Relaxed structures: GeSiN2O

In GeSiN2O, every Ge atom was replaced by Ti, Zr or Hf. Each began in the structure of GeSiN2O, and the atoms and the lattice relaxed within its symmetry.

GeSiN2O (P21), relaxed in LDA+U (our DFT code):
{"group": "P2_1", "cell": {"a": 5.33, "b": 4.952, "c": 5.348, "beta": 116.64}, "sites": [["Ge", "2a", 0.024, 0.226, 0.6767], ["N", "2a", 0.0926, 0.8693, 0.6697], ["N", "2a", 0.3492, 0.3884, 0.9202], ["O", "2a", 0.2365, 0.7961, 0.2185], ["Si", "2a", 0.3327, 0.7275, 0.978]]}

TiSiN2O (P21), relaxed in LDA+U (our DFT code):
{"group": "P2_1", "cell": {"a": 5.573, "b": 4.98, "c": 5.643, "beta": 117.88}, "sites": [["N", "2a", 0.1093, 0.8731, 0.6725], ["N", "2a", 0.3545, 0.3934, 0.9131], ["O", "2a", 0.2259, 0.7768, 0.187], ["Si", "2a", 0.3396, 0.7306, 0.9715], ["Ti", "2a", 0.0109, 0.2333, 0.6806]]}

ZrSiN2O (P21), relaxed in LDA+U (our DFT code):
{"group": "P2_1", "cell": {"a": 5.873, "b": 4.968, "c": 5.947, "beta": 118.07}, "sites": [["N", "2a", 0.1084, 0.8505, 0.6752], ["N", "2a", 0.3663, 0.392, 0.9319], ["O", "2a", 0.2332, 0.7933, 0.1674], ["Si", "2a", 0.3442, 0.7323, 0.9662], ["Zr", "2a", 0.0068, 0.2391, 0.6949]]}

ZrSiN2O (P21), relaxed in r2SCAN (our DFT code):
{"group": "P2_1", "cell": {"a": 5.903, "b": 5.041, "c": 5.986, "beta": 118.27}, "sites": [["N", "2a", 0.1103, 0.8518, 0.6752], ["N", "2a", 0.367, 0.3952, 0.9313], ["O", "2a", 0.2342, 0.7909, 0.1665], ["Si", "2a", 0.3451, 0.7323, 0.9659], ["Zr", "2a", 0.0067, 0.237, 0.6953]]}

HfSiN2O (P21), relaxed in LDA+U (our DFT code):
{"group": "P2_1", "cell": {"a": 5.819, "b": 5.009, "c": 5.896, "beta": 118.08}, "sites": [["Hf", "2a", 0.0089, 0.2376, 0.6919], ["N", "2a", 0.1097, 0.8566, 0.6755], ["N", "2a", 0.3648, 0.3952, 0.9258], ["O", "2a", 0.2315, 0.7855, 0.1704], ["Si", "2a", 0.3437, 0.7324, 0.9671]]}

HfSiN2O (P21), held on the lattice of GeSiN2O, relaxed in PBE (VASP):
{"group": "P2_1", "cell": {"a": 5.41, "b": 5.027, "c": 5.429, "beta": 116.68}, "sites": [["Hf", "2a", 0.009, 0.7313, 0.3132], ["N", "2a", 0.066, 0.8322, 0.6959], ["N", "2a", 0.3513, 0.3869, 0.9767], ["O", "2a", 0.3273, 0.8278, 0.2623], ["Si", "2a", 0.3539, 0.729, 0.9868]]}

HfSiN2O (P21), held on the lattice of GeSiN2O, relaxed in LDA+U (our DFT code):
{"group": "P2_1", "cell": {"a": 5.33, "b": 4.951, "c": 5.348, "beta": 116.64}, "sites": [["Hf", "2a", 0.0119, 0.7324, 0.314], ["N", "2a", 0.0628, 0.8305, 0.6972], ["N", "2a", 0.3499, 0.3843, 0.981], ["O", "2a", 0.334, 0.8316, 0.2674], ["Si", "2a", 0.3547, 0.7284, 0.9889]]}

HfSiN2O (P21), held on the lattice of GeSiN2O, relaxed in r2SCAN (our DFT code):
{"group": "P2_1", "cell": {"a": 5.356, "b": 4.981, "c": 5.374, "beta": 116.64}, "sites": [["Hf", "2a", 0.012, 0.7323, 0.3132], ["N", "2a", 0.0641, 0.83, 0.6976], ["N", "2a", 0.3509, 0.3856, 0.9818], ["O", "2a", 0.3346, 0.8307, 0.2663], ["Si", "2a", 0.3554, 0.7287, 0.9885]]}
